Crystal record: HfSnSi2CGe3 (Cm)

HfSnSi2CGe3 was modelled from Sn2Si2CGe3 (Cm; itself made from SiGe by substitution) by replacing 50% of the Sn by Pb in an ordered pattern, then replacing Pb by Hf.

How was it computed?
The DFT code relaxed the cell in r2SCAN, with the DFT code's soft PAW datasets, plane waves to 500 eV, Gaussian smearing of 0.1 eV. A copy was also relaxed with PBEsol and the machine-learned potential PET-MAD-S 1.6.

Computing times, on virtual CPUs of a shared AMD EPYC server
Method | k-points | One run
r2SCAN | 9×9×5 | 2.9 min on 1 CPU
PBEsol | 9×9×5 | 1.8 min on 1 CPU
HISS | 7×7×4 | 2 min on 4 CPUs
HSE06 | 7×7×4 | 2.3 min on 4 CPUs
PET-MAD-S 1.6 | n/a | under 1 s on 1 CPU
One run is the wall time to compute the 8-atom cell from scratch, at fixed geometry with those k-points, plus any analysis of its bands, orbitals and charges, which differs between methods.

An atom moved by 0.9 Å as the cell relaxed, so its bonds may not be those that it was built with. The formation energy's elemental references include diamond-cubic C. The density of states is a broadened average over interpolated bands, and can be 20% or more from the value at the Fermi level itself.

Where are the atoms?
The crystal is monoclinic (Cm). Its primitive cell in JSON:
{"lattice_angstrom": [[6.726, -1.9402, 0.202], [6.726, 1.9402, 0.202], [-1.0237, 0.0, 6.1421]], "species": ["C", "Si", "Si", "Ge", "Ge", "Ge", "Hf", "Sn"], "fractional": [[0.3062, 0.3062, 0.421], [0.0132, 0.0132, 0.9949], [0.2581, 0.2581, 0.688], [0.0846, 0.0846, 0.6545], [0.548, 0.548, 0.2356], [0.8305, 0.8305, 0.8857], [0.4564, 0.4564, 0.6131], [0.753, 0.753, 0.2572]]}

What is known of its stability?
At 0 K, r2SCAN finds no imaginary vibration at the zone centre. In r2SCAN it is unstable against its elements.

What does the calculation predict?
Property | r2SCAN | PBEsol | PET-MAD-S 1.6
Formation energy (eV/atom) | 0.220 | 0.209 | 0.220
Volume per atom (Å³) | 20.14 | 19.61 | 20.03
Bulk modulus (GPa) | n/a | 80 | 80
Density of states at E_F (states/eV per atom) | 0.10 | 0.25 | n/a

It has no band gap in r2SCAN. It has none in HSE06 either.